Relaxed structures: MgZn5O6

In MgZn5O6, every Mg atom was replaced by Ca or Cd. Each began in the structure of MgZn5O6, and the atoms and the lattice relaxed within its symmetry.

MgZn5O6 (C222), relaxed in r2SCAN:
{"group": "C222", "cell": {"a": 4.553, "b": 13.657, "c": 4.553}, "sites": [["Mg", "2d", 0, 0, 0.5], ["O", "4k", 0.25, 0.25, 0.2502], ["O", "8l", 0.2488, 0.0829, 0.7489], ["Zn", "2b", 0, 0.5, 0], ["Zn", "4g", 0, 0.1667, 0], ["Zn", "4h", 0, 0.3334, 0.5]]}

CaZn5O6 (C222), relaxed in PBEsol:
{"group": "C222", "cell": {"a": 4.663, "b": 13.818, "c": 4.655}, "sites": [["Ca", "2d", 0, 0, 0.5], ["O", "4k", 0.25, 0.25, 0.2564], ["O", "8l", 0.2311, 0.4081, 0.7719], ["Zn", "2b", 0, 0.5, 0], ["Zn", "4g", 0, 0.1725, 0], ["Zn", "4h", 0, 0.3305, 0.5]]}

CdZn5O6 (C222), relaxed in r2SCAN:
{"group": "C222", "cell": {"a": 4.645, "b": 13.854, "c": 4.643}, "sites": [["Cd", "2d", 0, 0, 0.5], ["O", "4k", 0.25, 0.25, 0.2549], ["O", "8l", 0.2321, 0.4087, 0.7702], ["Zn", "2b", 0, 0.5, 0], ["Zn", "4g", 0, 0.1717, 0], ["Zn", "4h", 0, 0.3306, 0.5]]}

CdZn5O6 (C222), relaxed in PBEsol:
{"group": "C222", "cell": {"a": 4.636, "b": 13.847, "c": 4.635}, "sites": [["Cd", "2d", 0, 0, 0.5], ["O", "4k", 0.25, 0.25, 0.2546], ["O", "8l", 0.2324, 0.4089, 0.7698], ["Zn", "2b", 0, 0.5, 0], ["Zn", "4g", 0, 0.1715, 0], ["Zn", "4h", 0, 0.3307, 0.5]]}

CdZn5O6 (C222), held on the lattice of MgZn5O6, relaxed in r2SCAN:
{"group": "C222", "cell": {"a": 4.553, "b": 13.656, "c": 4.553}, "sites": [["Cd", "2d", 0, 0, 0.5], ["O", "4k", 0.25, 0.25, 0.2556], ["O", "8l", 0.232, 0.4085, 0.7712], ["Zn", "2b", 0, 0.5, 0], ["Zn", "4g", 0, 0.1721, 0], ["Zn", "4h", 0, 0.3309, 0.5]]}

CdZn5O6 (C222), held on the lattice of MgZn5O6, relaxed in PBEsol:
{"group": "C222", "cell": {"a": 4.551, "b": 13.65, "c": 4.551}, "sites": [["Cd", "2d", 0, 0, 0.5], ["O", "4k", 0.25, 0.25, 0.2554], ["O", "8l", 0.2323, 0.4087, 0.7708], ["Zn", "2b", 0, 0.5, 0], ["Zn", "4g", 0, 0.1719, 0], ["Zn", "4h", 0, 0.331, 0.5]]}
